C9H7As3 (P-1)

This crystal was modelled from C9H7N3 (P-1) by replacing N by As.

Our DFT code relaxed the cell in r2SCAN+D3(BJ), with our DFT code's soft PAW datasets, plane waves to 500 eV, Gaussian smearing of 0.1 eV. A copy was also relaxed with the hybrid HSE06+D3(BJ) (our DFT code).

Computing times, on virtual CPUs of a shared AMD EPYC server
Method | k-points | One run
r2SCAN+D3(BJ) (our DFT code) | 8×4×3 | 3.7 min on 2 CPUs
r2SCAN+D3(BJ) (VASP) | 8×4×3 | not given
r2SCAN (our DFT code) | 8×4×3 | 81 s on 4 CPUs
DD-PBE0 (our DFT code) | 5×2×2 | 2.2 min on 2 CPUs
HSE06+D3(BJ) (our DFT code) | 8×4×3 | 2.1 min on 12 CPUs
HSE06+D3(BJ) (VASP) | 5×2×2 | not given
One run is the wall time to compute the 38-atom cell from scratch, at fixed geometry with those k-points, plus any analysis of its bands, orbitals and charges, which differs between methods. One run of DD-PBE0 (our DFT code) leaves out the run for its permittivity.

An atom moved by 2.5 Å as the cell relaxed, so its bonds may not be those that it was built with. The formation energy's elemental references include diamond-cubic C. HSE06+D3(BJ) (our DFT code): In tests on layered crystals, this functional made a layer's own lattice about 1% too small, and put the layers about 3% too close.

data_C9H7As3
_symmetry_space_group_name_H-M 'P-1'
_symmetry_Int_Tables_number 2
_cell_length_a 4.15
_cell_length_b 9.601
_cell_length_c 13.593
_cell_angle_alpha 98.94
_cell_angle_beta 94.41
_cell_angle_gamma 100.06
loop_
_atom_site_label
_atom_site_fract_x
_atom_site_fract_y
_atom_site_fract_z
H1 0.6287 0.0221 0.8204
H2 0.3414 0.1515 0.1518
H3 0.6466 0.059 0.1019
H4 0.4664 0.0973 0.4313
H5 0.5441 0.3619 0.51
H6 0.161 0.4602 0.5897
H7 0.1396 0.3754 0.1614
C1 0.5075 0.0793 0.1657
C2 0.5771 0.1845 0.3959
C3 0.6228 0.3258 0.4376
C4 0.2134 0.5742 0.618
C5 0.1117 0.6309 0.7075
C6 0.0487 0.4406 0.2219
C7 0.0969 0.5864 0.2149
C8 0.2397 0.6335 0.1324
C9 0.0123 0.6954 0.2839
As1 0.825 0.1615 0.2841
As2 0.4066 0.6857 0.0334
As3 0.0729 0.1661 0.6389

In r2SCAN+D3(BJ) it is unstable against its elements.

Property | r2SCAN+D3(BJ) | HSE06+D3(BJ)
Band gap (eV) | 0.96 | 1.38
Formation energy (eV/atom) | 0.347 | 0.423
Volume per atom (Å³) | 13.78 | 13.56
Harmonic-mean hole mass (m_e) | 1.72 | 2.05

In r2SCAN+D3(BJ) the gap is nearly direct; the valence edge is mainly C p and As p; the conduction edge is mainly C p and As p. The hybrid DD-PBE0 in our DFT code disagrees on the band gap, giving 1.79 eV. LMBJ in the program VASP has no result, as it failed a test of convergence.